Relaxed structures: Zr2WGe6

Shear strain was applied to Zr2WGe6 between [100] and [010]. The strain is the decrease of the right angle between them, in hundredths of a radian. Indices refer to the conventional cell of the ordered crystal (C222). On the hexagonal axes of the simpler crystal in which Zr and W aren't told apart, [010] is of the type <10-10> and [100] is of the type <11-20>. Only the atoms relaxed in the strained cells.

Zr2WGe6 (C222), relaxed in PBEsol (VASP):
{"group": "C222", "cell": {"a": 4.992, "b": 8.712, "c": 6.871}, "sites": [["Ge", "4g", 0, 0.1672, 0], ["Ge", "8l", 0.2438, 0.0804, 0.6749], ["W", "2b", 0, 0.5, 0], ["Zr", "4k", 0.25, 0.25, 0.3349]]}

Zr2WGe6 (C222), +1.5% shear strain between [100] and [010], relaxed in PBEsol (VASP):
{"group": "P2", "cell": {"a": 4.988, "b": 6.871, "c": 4.992, "beta": 119.16}, "sites": [["Ge", "2e", 0.1603, 0.6747, 0.3247], ["Ge", "2e", 0.1613, 0.3248, 0.8377], ["Ge", "2e", 0.3345, 0.0001, 0.1681], ["W", "1b", 0, 0.0011, 0.5], ["Zr", "1c", 0.5, 0.6649, 0], ["Zr", "1d", 0.5, 0.3347, 0.5]]}

Zr2WGe6 (C222), +3% shear strain between [100] and [010], relaxed in PBEsol (VASP):
{"group": "P2", "cell": {"a": 4.955, "b": 6.871, "c": 4.992, "beta": 118.51}, "sites": [["Ge", "2e", 0.1597, 0.6746, 0.3252], ["Ge", "2e", 0.1619, 0.3246, 0.8386], ["Ge", "2e", 0.3347, 0.0001, 0.1692], ["W", "1b", 0, 0.0023, 0.5], ["Zr", "1c", 0.5, 0.6647, 0], ["Zr", "1d", 0.5, 0.3345, 0.5]]}

Zr2WGe6 (C222), +4.5% shear strain between [100] and [010], relaxed in PBEsol (VASP):
{"group": "P2", "cell": {"a": 4.923, "b": 6.871, "c": 4.993, "beta": 117.86}, "sites": [["Ge", "2e", 0.1592, 0.6744, 0.3259], ["Ge", "2e", 0.1625, 0.3243, 0.8395], ["Ge", "2e", 0.3351, 0.0002, 0.1702], ["W", "1b", 0, 0.0035, 0.5], ["Zr", "1c", 0.5, 0.6644, 0], ["Zr", "1d", 0.5, 0.3343, 0.5]]}
